Computed properties of MgZn5S3Te3 (P3m1)

The starting structure is that of ZnS (P6_3mc), with 1/2 of the S replaced by Te and 1/6 of the Zn replaced by Mg in one ordered arrangement.

How was it computed?
We optimised the atoms and lattice with plane-wave PBEsol in VASP, keeping the symmetry. We then ran the hybrid HSE06@PBE (GPAW) on the result. For comparison we relaxed it with the machine-learned potential PET-OMAD-S+D3(BJ).

Computing times, on virtual CPUs of a shared Intel Xeon server
Method | k-points | One run
PBEsol (VASP) | 7×7×1 | not given
GLLB-SC (GPAW) | 7×7×1 | 53 s on 2 CPUs
HSE06@PBE (GPAW) | 4×4×1 | 85 s on 4 CPUs
PET-OMAD-S+D3(BJ) | n/a | under 1 s on 1 CPU
One run is the wall time to compute the 12-atom cell from scratch, at fixed geometry with those k-points, plus any analysis of its bands, orbitals and charges, which differs between methods.

Spin-orbit coupling is left out of the properties listed below, though the crystal holds Te. The formation energy's elemental references include the S8 molecule.

Where are the atoms?
The crystal is trigonal, P3m1 (No. 156), with a = 4.086 Å, c = 19.941 Å. Its sites are Mg 1b (1/3, 2/3, 0.1738); S 1c (2/3, 1/3, 0.4452), 1b (1/3, 2/3, 0.2967), 1a (0, 0, 0.1382); Zn 1b (1/3, 2/3, 0.8402), 1c (2/3, 1/3, 0.3285), 1c (2/3, 1/3, 0.6592), 1a (0, 0, 0.4766), 1a (0, 0, 0.0223); Te 1b (1/3, 2/3, 0.9708), 1c (2/3, 1/3, 0.7898), 1a (0, 0, 0.6088).

What is known of its stability?
At 0 K, PET-OMAD-S+D3(BJ) finds no imaginary vibration in a supercell of 48 atoms.

What does the calculation predict?
Method | Band gap (eV) | Formation energy (eV/atom) | Volume per atom (Å³) | Bulk modulus (GPa)
PBEsol | 0.43 | −0.646 | 24.03 | n/a
HSE06@PBE | 1.30 | n/a | n/a | n/a
PET-OMAD-S+D3(BJ) | n/a | −0.639 | 23.26 | 62

In PBEsol the gap is direct; the valence edge is mainly Te p; the conduction edge is mainly Zn s and S s.